Crystal record: Mn3W3Si2 (R32)

Mn3W3Si2 was built from Mo3Si (Pm-3n) by replacing Mo by Mn, then replacing 50% of the Mn by W in an ordered pattern.

Our DFT code relaxed the cell in PBEsol, with our DFT code's soft PAW datasets, plane waves to 420 eV, Gaussian smearing of 0.1 eV. A copy was also relaxed with the hybrid HSE06 (our DFT code), the machine-learned potential MACE-MPA-0 and r2SCAN (our DFT code).

Computing times, on virtual CPUs of a shared AMD EPYC server
Method | k-points | One run
PBEsol (our DFT code) | 9×9×9 | 47 s on 1 CPU
r2SCAN (our DFT code) | 9×9×9 | 52 s on 1 CPU
MS-PBEl (VASP) | 9×9×9 | not given
HSE06 (our DFT code) | 7×7×7 | 1.7 min on 4 CPUs
RPA@PBEsol (VASP) | n/a | not given
MACE-MPA-0 | n/a | under 1 s on 1 CPU
One run is the wall time to compute the 8-atom cell from scratch, at fixed geometry with those k-points, plus any analysis of its bands, orbitals and charges, which differs between methods. The RPA's time for a cell covers about twenty starts of its program, on the primitive cell and several k-meshes, which count as one run.

The properties listed below are for a state with no moment on Mn. The formation energy's elemental references include antiferromagnetic fcc Mn. HSE06 tends to make a metal's bands too wide and its moments too large, so a GGA is often nearer to measurement. The density of states is a broadened average over interpolated bands, and can be 20% or more from the value at the Fermi level itself. A review of the runs doubts the formation energy from r2SCAN (our DFT code) and HSE06 (our DFT code), as a missing or small moment may come from starting with too little spin, or none.

Property | PBEsol | HSE06 | MACE-MPA-0 | r2SCAN
Formation energy (eV/atom) | −0.216 | 0.580 | −0.188 | 0.009
Volume per atom (Å³) | 12.71 | 12.70 | 13.10 | 12.81
Bulk modulus (GPa) | 285 | 289 | 209 | 286
Density of states within 0.4 eV of E_F (states/eV per atom) | 0.85 | 0.46 | n/a | 0.79
Shear modulus (GPa) | 127 | 144 | 114 | 133
Debye temperature from elasticity (K) | 452 | 481 | 429 | 464

It has no band gap in PBEsol, and the states at the Fermi level are mainly Mn d and W d. It has none in HSE06 either.

At 0 K, PBEsol finds no imaginary vibration at the zone centre. Its PBEsol energy of mixing from Mn3Si and W3Si in the Pm-3n structure is +7 meV/atom. The RPA's numerical error is about 5 meV per atom in a crystal with a clear gap and 15 in one without (40 in a magnetic metal), or at times three times that, so it doesn't resolve smaller differences. Its formation energies count from magnetic elements whose own energies can be 0.1 to 0.2 eV per atom off. Between two structures, the frozen 4f shell of W can add up to 5 meV per atom for each 1% by which their volumes differ. In RPA@PBEsol (VASP), at the PBEsol geometry and so with some strain energy, this crystal's formation energy from the elements is −0.097 eV/atom, and its energy of mixing from Mn3Si and W3Si in the Pm-3n structure is 16.0 meV/atom.

The crystal is trigonal (R32). Its primitive cell in POSCAR format:
Mn3W3Si2
1.0
4.6672 0.0135 -0.0135
0.0135 4.6672 0.0135
-0.0135 0.0135 4.6672
Si W Mn
2 3 3
Direct
0.9835 0.0165 0.9835
0.5165 0.4835 0.5165
0.25 0.9964 0.4964
0.4964 0.75 0.0036
0.0036 0.5036 0.25
0.75 0.9949 0.4949
0.4949 0.25 0.0051
0.0051 0.5051 0.75